Mg3CoMn6O16 (P3m1)

This crystal was built from Mg2Mo3O8 (P63mc) by replacing Mo by Mn, then replacing 25% of the Mg by Co in an ordered pattern.

Method
PBEsol: plane-wave DFT (our DFT code), gave the structure
HSE06: hybrid DFT (our DFT code), relaxed for itself

Computing times, on virtual CPUs of a shared AMD EPYC server
Method | k-points | One run
PBEsol (our DFT code) | 4×4×2 | 53 s on 1 CPU
r2SCAN (our DFT code) | 4×4×2 | 65 s on 1 CPU
r2SCAN0 (our DFT code) | 3×3×2 | 2.6 min on 4 CPUs
HSE06 (our DFT code) | 3×3×2 | 2.1 min on 2 CPUs
HSE06 (VASP) | 2×2×1 | not given
PBEsol+DMFT (w2dynamics) | 8×8×4 | not given
One run is the wall time to compute the 26-atom cell from scratch, at fixed geometry with those k-points, plus any analysis of its bands, orbitals and charges, which differs between methods. Semilocal runs correct the energies, forces and stresses of r2SCAN0 (our DFT code) and HSE06 (our DFT code) for a coarse k-mesh, and a single run's time leaves them out. DMFT's k-points and times are for primitive cells, which can have fewer atoms, and one run covers its bands and all the iterations of its loop.

The formation energy's elemental references include antiferromagnetic fcc Mn. The HSE06 k-mesh is coarse, which can put its gap about 0.1 eV off. Bulk Mg3CoMn6O16 was computed with parallel spins. At its relaxed geometry under PBEsol, the lower of two antiparallel starts ends about 50 meV per magnetic atom lower, so the moment, gap and stability given are not the ground state's. A review of the runs doubts the band gap from r2SCAN0 (our DFT code), as the k-points may have missed a band edge, or a crossing of bands. A review of the runs doubts the band gap from r2SCAN0 (our DFT code), as the step to a band edge, which was taken from another method's bands, may not hold here.

Structure
Trigonal, P3m1 (No. 156), with a = 5.714 Å, c = 9.241 Å
O 1a (0, 0, 0.091), 1a (0, 0, 0.591), 1b (1/3, 2/3, 0.809), 1c (2/3, 1/3, 0.303), 3d (0.1582, 0.3163, 0.299), 3d (0.3164, 0.1582, 0.799), 3d (0.0374, 0.5187, 0.581), 3d (0.5160, 0.0321, 0.076)
Co 1b (1/3, 2/3, 0.021)
Mg 1c (2/3, 1/3, 0.520), 1b (1/3, 2/3, 0.418), 1c (2/3, 1/3, 0.914)
Mn 3d (0.1634, 0.3268, 0.697), 3d (0.3257, 0.1628, 0.196)

Properties
Band gap (eV): PBEsol gives 0.31, HSE06 gives 2.64
Formation energy (eV/atom): PBEsol gives −1.918, HSE06 gives −1.945
Spin moment per atom (μB): PBEsol gives 0.81, HSE06 gives 0.81
Volume per atom (Å³): PBEsol gives 10.05, HSE06 gives 10.13

In PBEsol the valence edge is mainly Co d; the conduction edge is mainly Mn d. r2SCAN0 typically makes a semiconductor's gap 0.7 eV too wide. The hybrid r2SCAN0 in our DFT code disagrees on the band gap, giving 3.86 eV. Dynamical mean-field theory (PBEsol+DMFT in w2dynamics; U = 8.1 eV and J = 0.88 eV on Co d; U = 6.8 eV and J = 0.76 eV on Mn d; a static U of 8 eV on O p) describes the paramagnet at 600 K. Such results depend on U and J, and a gap is typically 0.6 eV off. The paramagnet is an insulator, whose states are 60% Co and Mn d just below the gap and 82% just above. It has a gap of about 2.1 eV and unscreened d moments of up to 2.9 μB.

Stability
At 0 K, PBEsol finds no imaginary vibration at the zone centre. Its PBEsol energy of mixing from Mg2Mn3O8 and Co2Mn3O8 in the P63mc structure is +10 meV/atom.